AgMnTi2F11 (C2/m)

The starting structure is that of NaCoZr2F11 (C2/m), with Co replaced by Mn, Na replaced by Ag, and Zr replaced by Ti.

Method
VASP relaxed the atoms and the lattice in PBE+U, with PBE PAW potentials (F, Ti_pv, Mn_pv, Ag), a 520 eV cutoff, Gaussian smearing of 0.05 eV, U = 3.9 eV on Mn d and 4×4×4 k-points along the computed cell's own vectors. r2SCAN was run once at that geometry, with no U, from the same starting spins. The spins are collinear and spin–orbit coupling is left out, so no moment has an orbital part. An atom's moment is the part within a sphere round it, so the atoms' moments needn't add up to the cell's. In a test, such moments on V to Ni lay typically 0.2 to 0.4 μB from measured ordered moments.

Computing times, on virtual CPUs of a shared Intel Xeon server
Method | k-points | Work | Runs | Total CPU time
PBE+U (VASP) | 4×4×4 | 1 cell of 15 atoms, relaxed | 2 | 33 min
r2SCAN (VASP) | 4×4×4 | 1 cell of 15 atoms, fixed geometry | 1 | 51 min
A total includes any relaxation, mostly from another method's geometry, and further runs for band edges, spin states, other properties or references, whose cells and meshes can differ.

The PBE+U formation energy is against the pure elements, each relaxed by the same method but with no U on Mn. It includes the fitted corrections of Wang et al. (2021) that the Materials Project uses: −0.462 eV for each F and −1.668 eV for each Mn. In a test on known compounds, such values lay typically 0.05 eV per atom from measured enthalpies, and over 0.18 in one case of ten. It doesn't show whether the crystal is stable against other compounds.

Structure
The crystal is monoclinic, C2/m (No. 12), with a = 9.211 Å, b = 6.818 Å, c = 7.531 Å, β = 116.0°. These and the sites are of the conventional cell, and the computed one has 15 atoms.

Element | Site | Position | Spin moment in PBE+U (μB) | Spin moment in r2SCAN (μB)
F | 8j | 0.0185, 0.2222, 0.3092 | 0.01 | 0.02
F | 4i | 0.2900, 0, 0.1144 | 0.00 | 0.00
F | 4g | 0, 0.3381, 0 | 0.00 | 0.00
F | 4i | 0.2620, 0, 0.6560 | 0.01 | 0.02
F | 2d | 0, 1/2, 1/2 | 0.00 | 0.00
Ti | 4i | 0.5092, 0, 0.2385 | 0.03 | 0.04
Mn | 2c | 0, 0, 1/2 | 4.68 | 4.62
Ag | 2a | 0, 0, 0 | 0.00 | 0.00

Results
Net spin moment of the 15-atom cell: PBE+U gives 5.00 μB, r2SCAN gives 5.00 μB
Formation energy: PBE+U gives −3.238 eV/atom
Volume: PBE+U gives 14.17 Å³ per atom

In PBE+U the state given has parallel spins, and a gap at the computed k-points. Its spins started with sizes of 0.6 μB on Ti and 5 μB on Mn. The crystal was relaxed from a start with parallel spins. No other order was tried, so the true one is left open. The relaxation kept the symmetry of the atoms and their starting spins. Any distortions of under 0.02 Å were then averaged out.